Relaxed structures: TaNb4N5

One point defect at a time was put into TaNb4N5: Ta vacancy; Nb-on-Ta antisite. The perfect cell has 40 atoms. Its lattice was held, and the atoms relaxed.

A neutral Ta vacancy in TaNb4N5 (P-6m2), 40-atom cell, relaxed in PBEsol (Quantum ESPRESSO):
{"group": "P-6m2", "cell": {"a": 5.865, "c": 14.303}, "sites": [["N", "1c", "1/3", "2/3", 0], ["N", "2h", "1/3", "2/3", 0.2001], ["N", "2h", "1/3", "2/3", 0.4042], ["N", "3j", 0.3318, 0.1659, 0], ["N", "6n", 0.3312, 0.1656, 0.2024], ["N", "6n", 0.3518, 0.1759, 0.4001], ["Nb", "2g", 0, 0, 0.1021], ["Nb", "2g", 0, 0, 0.3106], ["Nb", "6n", 0.0002, 0.5001, 0.1008], ["Nb", "6n", 0.5016, 0.0032, 0.3012], ["Ta", "3k", 0.5059, 0.0117, 0.5]]}

A neutral Nb-on-Ta antisite in TaNb4N5 (P-6m2), 40-atom cell, relaxed in PBEsol (Quantum ESPRESSO):
{"group": "P-6m2", "cell": {"a": 5.865, "c": 14.303}, "sites": [["N", "1c", "1/3", "2/3", 0], ["N", "2h", "1/3", "2/3", 0.1999], ["N", "2h", "1/3", "2/3", 0.4009], ["N", "3j", 0.3333, 0.1666, 0], ["N", "6n", 0.3332, 0.1666, 0.2], ["N", "6n", 0.3356, 0.1678, 0.4005], ["Nb", "1b", 0, 0, 0.5], ["Nb", "2g", 0, 0, 0.1], ["Nb", "2g", 0, 0, 0.3002], ["Nb", "6n", 0, 0.5, 0.0999], ["Nb", "6n", 0.5, 0, 0.2998], ["Ta", "3k", 0.5004, 0.0009, 0.5]]}
